Relaxed structures: Sn5Si7

One point defect at a time was put into Sn5Si7: Si vacancy (site 1 of 7); Si vacancy (site 5 of 7); Cu interstitial. The perfect cell has 24 atoms. Its lattice was held, and the atoms relaxed.

Sn5Si7 (P1), relaxed in PBEsol (Quantum ESPRESSO):
24
Lattice="0 -8.2479 0 2.4408 4.124 -6.8333 8.3984 -2.062 6.7822" pbc="T T T"
Sn 3.611 -2.064 -5.134
Sn 3.611 2.06 -5.134
Si 2.377 -4.126 -4.11
Si 2.377 -0.002 -4.11
Sn 5.893 -6.187 -1.754
Sn 5.893 -2.063 -1.754
Si 2.433 -4.125 -1.709
Si 2.433 -0.001 -1.709
Si 1.42 -6.186 -0.929
Si 1.42 -2.062 -0.929
Si 4.616 -4.125 -0.844
Si 4.616 -0.001 -0.844
Sn 8.467 -6.18 -0.699
Sn 8.467 -2.056 -0.699
Si 4.637 -4.125 1.555
Si 4.637 -0.001 1.555
Si 8.569 -6.188 1.814
Si 8.569 -2.064 1.814
Sn 7.131 -4.126 2.334
Sn 7.131 -0.002 2.334
Si 3.67 -6.187 2.441
Si 3.67 -2.063 2.441
Sn 7.402 -8.242 5.045
Sn 7.402 -4.118 5.045

A neutral Si vacancy (site 1 of 7) in Sn5Si7 (P1), 24-atom cell, relaxed in PBEsol (Quantum ESPRESSO):
23
Lattice="0 -8.2479 0 2.4408 4.124 -6.8333 8.3984 -2.062 6.7822" pbc="T T T"
Sn 3.67 -2.049 -5.25
Sn 3.649 2.071 -5.216
Si 2.349 -4.103 -4.299
Si 2.368 0 -4.204
Si 2.321 -4.135 -1.873
Sn 5.937 -2.083 -1.808
Si 2.453 0.016 -1.792
Sn 6.124 2.066 -1.746
Si 1.313 -6.216 -1.06
Si 4.6 -4.164 -0.961
Si 1.347 -2.031 -1.041
Sn 8.611 -2.074 -0.886
Si 4.68 0.017 -0.933
Sn 8.568 -6.181 0.902
Si 4.644 -4.1 1.455
Si 4.652 -0.02 1.469
Si 8.578 -2.065 1.681
Sn 7.134 -4.121 2.343
Sn 7.13 -0.008 2.334
Si 3.707 -6.177 2.369
Si 3.708 -2.063 2.405
Sn 7.174 -8.743 5.152
Sn 7.169 -3.633 5.16

A neutral Si vacancy (site 5 of 7) in Sn5Si7 (P1), 24-atom cell, relaxed in PBEsol (Quantum ESPRESSO):
23
Lattice="0 -8.2479 0 2.4408 4.124 -6.8333 8.3984 -2.062 6.7822" pbc="T T T"
Sn 3.704 -1.998 -5.198
Sn 3.708 2.109 -5.141
Si 2.437 -4.053 -4.196
Si 2.42 0.047 -4.16
Si 2.684 -3.932 -1.794
Sn 5.695 -5.933 -1.651
Sn 5.385 -2.585 -1.689
Si 2.462 0.074 -1.732
Si 1.601 -6.01 -0.984
Si 1.453 -2.007 -0.948
Si 4.671 -0.07 -0.866
Sn 8.419 -6.144 -0.79
Sn 8.136 -2.205 -0.702
Si 4.651 -4.189 1.592
Si 4.619 -0.046 1.555
Si 8.612 -6.161 1.759
Si 8.577 -2.085 1.835
Sn 7.152 0.02 2.298
Sn 7.128 -4.149 2.408
Si 3.706 -6.24 2.536
Si 3.743 -2.114 2.53
Sn 7.515 -8.159 5.046
Sn 7.355 -4.28 5.16

A neutral Cu interstitial in Sn5Si7 (P1), 24-atom cell, relaxed in PBEsol (Quantum ESPRESSO):
25
Lattice="0 -8.2479 0 2.4408 4.124 -6.8333 8.3984 -2.062 6.7822" pbc="T T T"
Sn 3.601 -1.998 -5.174
Sn 3.576 2.125 -5.143
Si 2.377 -4.046 -4.116
Si 2.37 0.051 -4.132
Sn 5.872 -2.081 -1.75
Sn 5.908 -6.178 -1.736
Si 2.382 -4.05 -1.737
Si 2.422 0.03 -1.726
Si 1.344 -6.212 -0.959
Si 1.409 -1.997 -0.94
Si 4.609 0.014 -0.857
Si 4.563 -4.146 -0.834
Sn 8.53 -2.403 -0.834
Sn 8.175 1.199 -0.254
Si 4.559 -4.088 1.549
Si 4.596 0.029 1.553
Si 8.62 -1.907 1.675
Sn 7.101 -3.949 2.111
Si 8.46 -6.133 2.188
Si 3.646 -6.16 2.445
Si 3.636 -2.02 2.447
Sn 7.009 -0.134 2.621
Cu 8.416 -6.817 4.465
Sn 7.47 -4.316 4.822
Sn 7.202 -9.045 5.382
